Relaxed structures: CsH

In CsH, every Cs atom was replaced by Li, Na, K or Rb. Each began in the structure of CsH, and the atoms and the lattice relaxed within its symmetry.

CsH (R3m), relaxed in r2SCAN (our DFT code):
{"group": "R3m", "cell": {"a": 4.38, "c": 23.13}, "sites": [["Cs", "3a", 0, 0, 0.0001], ["Cs", "3a", 0, 0, 0.1696], ["H", "3a", 0, 0, 0.418], ["H", "3a", 0, 0, 0.5848]]}

CsH (R3m), relaxed in PBEsol (our DFT code):
{"group": "R3m", "cell": {"a": 4.299, "c": 22.578}, "sites": [["Cs", "3a", 0, 0, 0.8304], ["Cs", "3a", 0, 0, 0], ["H", "3a", 0, 0, 0.4154], ["H", "3a", 0, 0, 0.5818]]}

CsH (R3m), relaxed in BLYP (Quantum ESPRESSO):
{"group": "R3m", "cell": {"a": 4.552, "c": 23.797}, "sites": [["Cs", "3a", 0, 0, 0.1698], ["Cs", "3a", 0, 0, 0], ["H", "3a", 0, 0, 0.4175], ["H", "3a", 0, 0, 0.5852]]}

CsH (R3m), relaxed in MS1 (VASP):
{"group": "R3m", "cell": {"a": 4.452, "c": 23.387}, "sites": [["Cs", "3a", 0, 0, 0.8303], ["Cs", "3a", 0, 0, 0], ["H", "3a", 0, 0, 0.4151], ["H", "3a", 0, 0, 0.5821]]}

CsH (R3m), relaxed in TPSS (VASP):
{"group": "R3m", "cell": {"a": 4.411, "c": 23.099}, "sites": [["Cs", "3a", 0, 0, 0.1697], ["Cs", "3a", 0, 0, 0], ["H", "3a", 0, 0, 0.418], ["H", "3a", 0, 0, 0.5848]]}

CsH (R3m), relaxed in LDA (SIESTA):
{"group": "R3m", "cell": {"a": 4.2, "c": 22.118}, "sites": [["Cs", "3a", 0, 0, 0.0001], ["Cs", "3a", 0, 0, 0.1695], ["H", "3a", 0, 0, 0.4184], ["H", "3a", 0, 0, 0.5845]]}

LiH (R3m), relaxed in r2SCAN (our DFT code):
{"group": "R3m", "cell": {"a": 2.787, "c": 14.623}, "sites": [["H", "3a", 0, 0, 0.4144], ["H", "3a", 0, 0, 0.587], ["Li", "3a", 0, 0, 0.0002], ["Li", "3a", 0, 0, 0.1709]]}

LiH (R3m), relaxed in PBEsol (our DFT code):
{"group": "R3m", "cell": {"a": 2.768, "c": 14.555}, "sites": [["H", "3a", 0, 0, 0.4143], ["H", "3a", 0, 0, 0.5871], ["Li", "3a", 0, 0, 0.0001], ["Li", "3a", 0, 0, 0.171]]}

LiH (R3m), relaxed in BLYP (Quantum ESPRESSO):
{"group": "R3m", "cell": {"a": 2.808, "c": 14.684}, "sites": [["H", "3a", 0, 0, 0.4141], ["H", "3a", 0, 0, 0.5866], ["Li", "3a", 0, 0, 0.0005], ["Li", "3a", 0, 0, 0.1714]]}

LiH (R3m), relaxed in MS1 (VASP):
{"group": "R3m", "cell": {"a": 2.751, "c": 14.437}, "sites": [["H", "3a", 0, 0, 0.4132], ["H", "3a", 0, 0, 0.5857], ["Li", "3a", 0, 0, 0.829], ["Li", "3a", 0, 0, 0.9996]]}

LiH (R3m), relaxed in TPSS (VASP):
{"group": "R3m", "cell": {"a": 2.768, "c": 14.552}, "sites": [["H", "3a", 0, 0, 0.413], ["H", "3a", 0, 0, 0.5857], ["Li", "3a", 0, 0, 0.829], ["Li", "3a", 0, 0, 0.9997]]}

LiH (R3m), relaxed in LDA (SIESTA):
{"group": "R3m", "cell": {"a": 2.745, "c": 14.415}, "sites": [["H", "3a", 0, 0, 0.4139], ["H", "3a", 0, 0, 0.5871], ["Li", "3a", 0, 0, 0.0003], ["Li", "3a", 0, 0, 0.1712]]}

NaH (R3m), relaxed in r2SCAN (our DFT code):
{"group": "R3m", "cell": {"a": 3.327, "c": 17.447}, "sites": [["H", "3a", 0, 0, 0.4135], ["H", "3a", 0, 0, 0.5841], ["Na", "3a", 0, 0, 0.83], ["Na", "3a", 0, 0, 0.9999]]}

NaH (R3m), relaxed in PBEsol (our DFT code):
{"group": "R3m", "cell": {"a": 3.324, "c": 17.454}, "sites": [["H", "3a", 0, 0, 0.4158], ["H", "3a", 0, 0, 0.5864], ["Na", "3a", 0, 0, 0.0001], ["Na", "3a", 0, 0, 0.1701]]}

NaH (R3m), relaxed in BLYP (Quantum ESPRESSO):
{"group": "R3m", "cell": {"a": 3.372, "c": 17.625}, "sites": [["H", "3a", 0, 0, 0.4136], ["H", "3a", 0, 0, 0.5843], ["Na", "3a", 0, 0, 0.8297], ["Na", "3a", 0, 0, 0.9999]]}

NaH (R3m), relaxed in MS1 (VASP):
{"group": "R3m", "cell": {"a": 3.32, "c": 17.434}, "sites": [["H", "3a", 0, 0, 0.417], ["H", "3a", 0, 0, 0.5873], ["Na", "3a", 0, 0, 0.1695], ["Na", "3a", 0, 0, 0.9987]]}

NaH (R3m), relaxed in TPSS (VASP):
{"group": "R3m", "cell": {"a": 3.331, "c": 17.497}, "sites": [["H", "3a", 0, 0, 0.416], ["H", "3a", 0, 0, 0.5864], ["Na", "3a", 0, 0, 0.0002], ["Na", "3a", 0, 0, 0.1699]]}

NaH (R3m), relaxed in LDA (SIESTA):
{"group": "R3m", "cell": {"a": 3.26, "c": 17.12}, "sites": [["H", "3a", 0, 0, 0.4135], ["H", "3a", 0, 0, 0.5842], ["Na", "3a", 0, 0, 0], ["Na", "3a", 0, 0, 0.8298]]}

KH (R3m), relaxed in r2SCAN (our DFT code):
{"group": "R3m", "cell": {"a": 3.902, "c": 20.476}, "sites": [["H", "3a", 0, 0, 0.4172], ["H", "3a", 0, 0, 0.5855], ["K", "3a", 0, 0, 0.0005], ["K", "3a", 0, 0, 0.1693]]}

KH (R3m), relaxed in PBEsol (our DFT code):
{"group": "R3m", "cell": {"a": 3.864, "c": 20.282}, "sites": [["H", "3a", 0, 0, 0.4147], ["H", "3a", 0, 0, 0.5827], ["K", "3a", 0, 0, 0.8305], ["K", "3a", 0, 0, 0.9997]]}

KH (R3m), relaxed in BLYP (Quantum ESPRESSO):
{"group": "R3m", "cell": {"a": 3.947, "c": 20.649}, "sites": [["H", "3a", 0, 0, 0.4144], ["H", "3a", 0, 0, 0.5831], ["K", "3a", 0, 0, 0.8302], ["K", "3a", 0, 0, 0.9998]]}

KH (R3m), relaxed in MS1 (VASP):
{"group": "R3m", "cell": {"a": 3.944, "c": 20.662}, "sites": [["H", "3a", 0, 0, 0.4171], ["H", "3a", 0, 0, 0.5856], ["K", "3a", 0, 0, 0.0004], ["K", "3a", 0, 0, 0.1695]]}

KH (R3m), relaxed in TPSS (VASP):
{"group": "R3m", "cell": {"a": 3.926, "c": 20.575}, "sites": [["H", "3a", 0, 0, 0.4145], ["H", "3a", 0, 0, 0.5837], ["K", "3a", 0, 0, 0.83], ["K", "3a", 0, 0, 0.9993]]}

KH (R3m), relaxed in LDA (SIESTA):
{"group": "R3m", "cell": {"a": 3.776, "c": 19.824}, "sites": [["H", "3a", 0, 0, 0.4175], ["H", "3a", 0, 0, 0.5853], ["K", "3a", 0, 0, 0.0005], ["K", "3a", 0, 0, 0.1693]]}

RbH (R3m), relaxed in r2SCAN (our DFT code):
{"group": "R3m", "cell": {"a": 4.133, "c": 21.731}, "sites": [["H", "3a", 0, 0, 0.4175], ["H", "3a", 0, 0, 0.5852], ["Rb", "3a", 0, 0, 0.0005], ["Rb", "3a", 0, 0, 0.1693]]}

RbH (R3m), relaxed in PBEsol (our DFT code):
{"group": "R3m", "cell": {"a": 4.082, "c": 21.425}, "sites": [["H", "3a", 0, 0, 0.4177], ["H", "3a", 0, 0, 0.5851], ["Rb", "3a", 0, 0, 0.0003], ["Rb", "3a", 0, 0, 0.1695]]}

RbH (R3m), relaxed in BLYP (Quantum ESPRESSO):
{"group": "R3m", "cell": {"a": 4.248, "c": 22.195}, "sites": [["H", "3a", 0, 0, 0.4145], ["H", "3a", 0, 0, 0.5829], ["Rb", "3a", 0, 0, 0.8302], ["Rb", "3a", 0, 0, 0.9999]]}

RbH (R3m), relaxed in MS1 (VASP):
{"group": "R3m", "cell": {"a": 4.188, "c": 21.957}, "sites": [["H", "3a", 0, 0, 0.4147], ["H", "3a", 0, 0, 0.5826], ["Rb", "3a", 0, 0, 0.8305], ["Rb", "3a", 0, 0, 0.9997]]}

RbH (R3m), relaxed in TPSS (VASP):
{"group": "R3m", "cell": {"a": 4.161, "c": 21.804}, "sites": [["H", "3a", 0, 0, 0.4179], ["H", "3a", 0, 0, 0.5852], ["Rb", "3a", 0, 0, 0], ["Rb", "3a", 0, 0, 0.1695]]}

RbH (R3m), relaxed in LDA (SIESTA):
{"group": "R3m", "cell": {"a": 3.988, "c": 21.001}, "sites": [["H", "3a", 0, 0, 0.4178], ["H", "3a", 0, 0, 0.5849], ["Rb", "3a", 0, 0, 0.0004], ["Rb", "3a", 0, 0, 0.1693]]}

RbH (R3m), held on the lattice of CsH, relaxed in r2SCAN (our DFT code):
{"group": "R3m", "cell": {"a": 4.381, "c": 23.131}, "sites": [["H", "3a", 0, 0, 0.4146], ["H", "3a", 0, 0, 0.5829], ["Rb", "3a", 0, 0, 0.8305], ["Rb", "3a", 0, 0, 0.9995]]}

RbH (R3m), held on the lattice of CsH, relaxed in PBEsol (our DFT code):
{"group": "R3m", "cell": {"a": 4.299, "c": 22.578}, "sites": [["H", "3a", 0, 0, 0.4147], ["H", "3a", 0, 0, 0.5828], ["Rb", "3a", 0, 0, 0.8303], ["Rb", "3a", 0, 0, 0.9997]]}

RbH (R3m), held on the lattice of CsH, relaxed in BLYP (Quantum ESPRESSO):
{"group": "R3m", "cell": {"a": 4.552, "c": 23.796}, "sites": [["H", "3a", 0, 0, 0.4163], ["H", "3a", 0, 0, 0.5855], ["Rb", "3a", 0, 0, 0.0003], ["Rb", "3a", 0, 0, 0.1704]]}

RbH (R3m), held on the lattice of CsH, relaxed in MS1 (VASP):
{"group": "R3m", "cell": {"a": 4.452, "c": 23.387}, "sites": [["H", "3a", 0, 0, 0.4145], ["H", "3a", 0, 0, 0.5831], ["Rb", "3a", 0, 0, 0.8303], ["Rb", "3a", 0, 0, 0.9996]]}

RbH (R3m), held on the lattice of CsH, relaxed in TPSS (VASP):
{"group": "R3m", "cell": {"a": 4.411, "c": 23.1}, "sites": [["H", "3a", 0, 0, 0.417], ["H", "3a", 0, 0, 0.5852], ["Rb", "3a", 0, 0, 0.0003], ["Rb", "3a", 0, 0, 0.17]]}

RbH (R3m), held on the lattice of CsH, relaxed in LDA (SIESTA):
{"group": "R3m", "cell": {"a": 4.2, "c": 22.119}, "sites": [["H", "3a", 0, 0, 0.4174], ["H", "3a", 0, 0, 0.5852], ["Rb", "3a", 0, 0, 0.0005], ["Rb", "3a", 0, 0, 0.1694]]}
